Relaxed structures: Ga3AlNAs3

In Ga3AlNAs3, every As atom was replaced by P or Sb. Each began in the structure of Ga3AlNAs3, and the atoms and the lattice relaxed within its symmetry.

Ga3AlNP3 (Pmm2), relaxed in PBEsol (Quantum ESPRESSO):
{"group": "Pmm2", "cell": {"a": 3.672, "b": 3.715, "c": 10.199}, "sites": [["Al", "1a", 0, 0, 0.9617], ["Ga", "1a", 0, 0, 0.5117], ["Ga", "1d", 0.5, 0.5, 0.2362], ["Ga", "1d", 0.5, 0.5, 0.7864], ["N", "1c", 0.5, 0, 0.8824], ["P", "1b", 0, 0.5, 0.0995], ["P", "1b", 0, 0.5, 0.6483], ["P", "1c", 0.5, 0, 0.3738]]}

Ga3AlNSb3 (Pmm2), unstable to distortion according to a learned potential, relaxed in PBEsol (Quantum ESPRESSO):
{"group": "Pmm2", "cell": {"a": 3.891, "b": 4.161, "c": 11.268}, "sites": [["Al", "1a", 0, 0, 0.9386], ["Ga", "1a", 0, 0, 0.5221], ["Ga", "1d", 0.5, 0.5, 0.2314], ["Ga", "1d", 0.5, 0.5, 0.8149], ["N", "1c", 0.5, 0, 0.8841], ["Sb", "1b", 0, 0.5, 0.0816], ["Sb", "1b", 0, 0.5, 0.6578], ["Sb", "1c", 0.5, 0, 0.3695]]}

Ga3AlNP3 (Pmm2), held on the lattice of Ga3AlNAs3, relaxed in r2SCAN (VASP):
{"group": "Pmm2", "cell": {"a": 3.777, "b": 3.844, "c": 10.545}, "sites": [["Al", "1a", 0, 0, 0.9651], ["Ga", "1a", 0, 0, 0.5108], ["Ga", "1d", 0.5, 0.5, 0.2365], ["Ga", "1d", 0.5, 0.5, 0.7835], ["N", "1c", 0.5, 0, 0.8832], ["P", "1b", 0, 0.5, 0.1003], ["P", "1b", 0, 0.5, 0.6469], ["P", "1c", 0.5, 0, 0.3736]]}

Ga3AlNP3 (Pmm2), held on the lattice of Ga3AlNAs3, relaxed in PBEsol (Quantum ESPRESSO):
{"group": "Pmm2", "cell": {"a": 3.779, "b": 3.844, "c": 10.51}, "sites": [["Al", "1a", 0, 0, 0.964], ["Ga", "1a", 0, 0, 0.5112], ["Ga", "1d", 0.5, 0.5, 0.2365], ["Ga", "1d", 0.5, 0.5, 0.7844], ["N", "1c", 0.5, 0, 0.8829], ["P", "1b", 0, 0.5, 0.1001], ["P", "1b", 0, 0.5, 0.6472], ["P", "1c", 0.5, 0, 0.3736]]}
